SrPbHf2O6 (P4/mmm)

The starting structure is that of SrTiO3 (Pm-3m), with Ti replaced by Hf and half of the Sr replaced by Pb in one ordered arrangement.

The geometry is from PBEsol (VASP, 520 eV cutoff) under symmetry constraints. Single-point runs followed with the hybrid HSE06@PBE (GPAW). Values from the machine-learned potential SevenNet-l3i5 follow a separate relaxation.

Computing times, on virtual CPUs of a shared server
Method | k-points | One run
PBEsol (VASP) | 6×6×3 | not given
LAK (VASP) | 6×6×3 | not given
HSE06@PBE (GPAW) | 4×4×2 | 3 min on 4 CPUs
SevenNet-l3i5 | n/a | under 1 s on 1 CPU
One run is the wall time to compute the 10-atom cell from scratch, at fixed geometry with those k-points, plus any analysis of its bands, orbitals and charges, which differs between methods.

A machine-learned potential finds that this structure, once disturbed, distorts and gains at least 33 meV per atom. Spin-orbit coupling is left out of the properties listed below, though the crystal holds Pb.

Property | PBEsol | HSE06@PBE | SevenNet-l3i5
Band gap (eV) | 3.21 | 4.66 | n/a
Formation energy (eV/atom) | −3.053 | n/a | −2.953
Volume per atom (Å³) | 13.79 | n/a | 14.28
Bulk modulus (GPa) | 178 | n/a | 164
Shear modulus (GPa) | 99 | n/a | 88
Debye temperature from elasticity (K) | 457 | n/a | 434

In PBEsol the gap is nearly direct; the valence edge is mainly O p.

At 0 K, SevenNet-l3i5 finds it unstable, with imaginary vibration at the zone centre (down to 91i cm⁻¹).

data_SrPbHf2O6
_symmetry_space_group_name_H-M 'P4/mmm'
_symmetry_Int_Tables_number 123
_cell_length_a 4.1
_cell_length_b 4.1
_cell_length_c 8.205
_cell_angle_alpha 90
_cell_angle_beta 90
_cell_angle_gamma 90
loop_
_atom_site_label
_atom_site_fract_x
_atom_site_fract_y
_atom_site_fract_z
O1 0 0.5 0.2444
O2 0.5 0.5 0
O3 0.5 0.5 0.5
Sr1 0 0 0
Hf1 0.5 0.5 0.2492
Pb1 0 0 0.5

Hf has 6 O at 2.04 to 2.06 Å.